Ba2CoTaO6 (P4/mmm)

Ba2CoTaO6 was built from Ba2FeTaO6 (Amm2; itself made from BaTiO3 by substitution) by replacing Fe by Co.

How was it computed?
PBE: plane-wave DFT (VASP), gave the structure
SevenNet-l3i5: machine-learned potential, relaxed for itself

Computing times, on virtual CPUs of a shared server
Method | k-points | One run
PBE (VASP) | 4×8×8 | 3 min on 4 CPUs
HSE03 (VASP) | 2×4×4 | 11 min on 12 CPUs
SevenNet-l3i5 | n/a | under 1 s on 1 CPU
One run is the wall time to compute the 10-atom cell from scratch, at fixed geometry with those k-points, plus any analysis of its bands, orbitals and charges, which differs between methods.

A machine-learned potential finds that this structure, once disturbed, distorts and gains at least 13 meV per atom. The density of states is a broadened average over interpolated bands, and can be 20% or more from the value at the Fermi level itself. Bulk Ba2CoTaO6 was computed with parallel spins. At its relaxed geometry under PBE, one antiparallel start ends about 170 meV per magnetic atom higher, and no other order was tried.

Where are the atoms?
The crystal is tetragonal (P4/mmm). Its primitive cell in POSCAR format:
Ba2CoTaO6
1.0
8.4695 0 0
0 2.834 2.834
0 -2.834 2.834
O Co Ba Ta
6 1 2 1
Direct
0 0.996 0.496
0 0.496 0.996
0.734 0.496 0.496
0.5 0.996 0.496
0.5 0.496 0.996
0.266 0.496 0.496
0 0.496 0.496
0.7736 0.996 0.996
0.2264 0.996 0.996
0.5 0.496 0.496

What does the calculation predict?
Property | PBE | SevenNet-l3i5
Formation energy (eV/atom) | −2.483 | n/a
Spin moment per atom (μB) | 0.30 | n/a
Volume per atom (Å³) | 13.60 | 13.82
Bulk modulus (GPa) | n/a | 116
Density of states at E_F (states/eV per atom) | 0.30 | n/a

It has no band gap in PBE, and the states at the Fermi level are mainly Co d and O p. Local-orbital LDA in the program SIESTA disagrees on the volume per atom, giving 12.52 Å³.

What is known of its stability?
At 0 K, SevenNet-l3i5 finds it unstable, with imaginary vibration at the zone centre (down to 75i cm⁻¹).